Relaxed structures: TiSi

The outermost plane of Ti on both faces of a (100) film of TiSi was replaced by Zr, Nb or Hf. The film has 12 atoms in its cell. They relaxed, at the in-plane lattice that an earlier step gave it.

A (100) film of TiSi, about 11 Å thick, relaxed in PBEsol:
12
Lattice="3.7904 0 0 0 4.1122 0 0 0 22.0141" pbc="T T F"
Ti 0 1.847 6.462
Si 1.895 3.904 6.466
Si 1.895 1.847 8.22
Ti 0 3.904 8.33
Ti 0 1.847 10.089
Si 1.895 3.904 10.113
Si 1.895 1.847 11.901
Ti 0 3.904 11.925
Ti 0 1.847 13.684
Si 1.895 3.904 13.794
Si 1.895 1.847 15.548
Ti 0 3.904 15.552

A (100) film of TiSi, about 11 Å thick, with Zr for the outermost Ti, relaxed in PBEsol:
12
Lattice="3.7904 0 0 0 4.1122 0 0 0 22.0903" pbc="T T F"
Zr 0 1.847 6.317
Si 1.895 3.904 6.426
Si 1.895 1.847 8.296
Ti 0 3.904 8.374
Ti 0 1.847 10.146
Si 1.895 3.904 10.141
Si 1.895 1.847 11.949
Ti 0 3.904 11.944
Ti 0 1.847 13.716
Si 1.895 3.904 13.795
Si 1.895 1.847 15.665
Zr 0 3.904 15.773

A (100) film of TiSi, about 11 Å thick, with Nb for the outermost Ti, relaxed in PBEsol:
12
Lattice="3.7904 0 0 0 4.1122 0 0 0 22.0903" pbc="T T F"
Nb 0 1.847 6.525
Si 1.895 3.904 6.494
Si 1.895 1.847 8.299
Ti 0 3.904 8.361
Ti 0 1.847 10.135
Si 1.895 3.904 10.149
Si 1.895 1.847 11.941
Ti 0 3.904 11.955
Ti 0 1.847 13.729
Si 1.895 3.904 13.791
Si 1.895 1.847 15.596
Nb 0 3.904 15.565

A (100) film of TiSi, about 11 Å thick, with Hf for the outermost Ti, relaxed in PBEsol:
12
Lattice="3.7904 0 0 0 4.1122 0 0 0 22.0903" pbc="T T F"
Hf 0 1.847 6.334
Si 1.895 3.904 6.401
Si 1.895 1.847 8.297
Ti 0 3.904 8.358
Ti 0 1.847 10.144
Si 1.895 3.904 10.139
Ti 0 3.904 11.947
Si 1.895 1.847 11.951
Ti 0 1.847 13.732
Si 1.895 3.904 13.793
Si 1.895 1.847 15.689
Hf 0 3.904 15.756
